Zn3Pb (Pm-3m)

This crystal was derived from Pb (Fm-3m) by replacing 75% of the Pb by Zn in an ordered pattern.

The geometry is from PBEsol (GPAW, 550 eV cutoff) under symmetry constraints. Values from the machine-learned potential MACE-MPA-0 and PBE (VASP) follow a separate relaxation.

Computing times, on virtual CPUs of a shared server
Method | k-points | One run
PBEsol (GPAW) | 7×7×7 | 2.1 min on 2 CPUs
PBE (VASP) | 7×7×7 | not given
r2SCAN (VASP) | 7×7×7 | not given
MACE-MPA-0 | n/a | under 1 s on 1 CPU
One run is the wall time to compute the 4-atom cell from scratch, at fixed geometry with those k-points, plus any analysis of its bands, orbitals and charges, which differs between methods.

A machine-learned potential finds that this structure, once disturbed, distorts and gains at least 113 meV per atom. The density of states is a broadened average over interpolated bands, and can be 20% or more from the value at the Fermi level itself.

The crystal is cubic (Pm-3m). Its primitive cell in POSCAR format:
Zn3Pb
1.0
4.2223 0 0
0 4.2223 0
0 0 4.2223
Zn Pb
3 1
Direct
0 0 0
0 0.5 0.5
0.5 0 0.5
0.5 0.5 0

Property | PBEsol | MACE-MPA-0 | PBE
Formation energy (eV/atom) | 0.233 | 0.200 | 0.201
Volume per atom (Å³) | 18.82 | 20.26 | 20.49
Bulk modulus (GPa) | 58 | n/a | 45
Density of states within 0.4 eV of E_F (states/eV per atom) | 0.40 | n/a | 0.41
Shear modulus (GPa) | 6 | n/a | 6
Debye temperature from elasticity (K) | 105 | n/a | 104

It has no band gap in PBEsol. Local-orbital RPBE in the program SIESTA disagrees on the Debye temperature from elasticity, giving 156 K.

At 0 K, PBEsol finds it unstable, with imaginary vibration at the zone centre (down to 41i cm⁻¹). In PBEsol it is unstable against its elements.